Monoclinic K2Mn2O3 from first principles

The starting structure is Materials Project mp-19148.

VASP relaxed the atoms and the lattice in PBE+U, with PBE PAW potentials (O, K_sv, Mn_pv), a 520 eV cutoff, Gaussian smearing of 0.05 eV, U = 3.9 eV on Mn d and 4×4×4 k-points along the computed cell's own vectors. r2SCAN was run once at that geometry, with no U, from the same starting spins. The spins are collinear and spin–orbit coupling is left out, so no moment has an orbital part. An atom's moment is the part within a sphere round it, so the atoms' moments needn't add up to the cell's. In a test, such moments on V to Ni lay typically 0.2 to 0.4 μB from measured ordered moments. In a test, a search of spin orders like the one below ended with antiparallel spins for three in four known antiferromagnets, and with parallel ones for seven in eight ferromagnets.

Computing times, on virtual CPUs of a shared server
Method | k-points | Work | Runs | Total CPU time
PBE+U (VASP) | 4×4×4 | 1 cell of 14 atoms, relaxed | 8 | 3.9 h
r2SCAN (VASP) | 4×4×4 | 1 cell of 14 atoms, fixed geometry | 1 | 40 min
A total includes any relaxation, mostly from another method's geometry, and further runs for band edges, spin states, other properties or references, whose cells and meshes can differ.

The PBE+U formation energy is against the pure elements, each relaxed by the same method but with no U on Mn. It includes the fitted corrections of Wang et al. (2021) that the Materials Project uses: −0.687 eV for each O and −1.668 eV for each Mn. In a test on known compounds, such values lay typically 0.05 eV per atom from measured enthalpies, and over 0.18 in one case of ten. It doesn't show whether the crystal is stable against other compounds.

The crystal is monoclinic (P21/c). Its 14-atom cell in JSON:
{"lattice_angstrom": [[6.0892, 0.0, 0.0623], [0.0, 6.5602, 0.0], [-2.6948, 0.0, 5.8609]], "species": ["O", "O", "O", "O", "O", "O", "K", "K", "K", "K", "Mn", "Mn", "Mn", "Mn"], "fractional": [[0.0, 0.5, 0.5], [0.4147, 0.368, 0.2807], [0.5853, 0.868, 0.2193], [0.5853, 0.632, 0.7193], [0.0, 0.0, 0.0], [0.4147, 0.132, 0.7807], [0.1861, 0.6378, 0.9295], [0.1861, 0.8622, 0.4295], [0.8139, 0.3622, 0.0705], [0.8139, 0.1378, 0.5705], [0.667, 0.8868, 0.9321], [0.667, 0.6132, 0.4321], [0.333, 0.1132, 0.0679], [0.333, 0.3868, 0.5679]]}

Spin moments in μB, in the same order of atoms:
PBE+U: 0.00 −0.02 −0.02 0.02 0.00 0.02 0.00 0.00 0.00 0.00 4.50 −4.50 −4.50 4.50
r2SCAN: 0.00 −0.04 −0.04 0.04 0.00 0.04 0.00 0.00 0.00 0.00 4.36 −4.36 −4.36 4.36

Net spin moment of the 14-atom cell: PBE+U gives 0.00 μB, r2SCAN gives 0.00 μB
Formation energy: PBE+U gives −1.766 eV/atom
Volume: PBE+U gives 16.80 Å³ per atom

In PBE+U the state given has antiparallel spins that cancel, and a gap at the computed k-points. Its spins started with sizes of 5 μB on Mn. The crystal was first relaxed from a start with parallel spins, and two other patterns of signs were then tried at that geometry. The lower lay 64 meV per atom of Mn below the first state, so it was relaxed in its turn and is the one given. The first had parallel spins, with a net moment of 20.00 μB for this cell. An order that wasn't tried may lie lower. The relaxation kept the symmetry of the atoms and their starting spins. Any distortions of under 0.02 Å were then averaged out.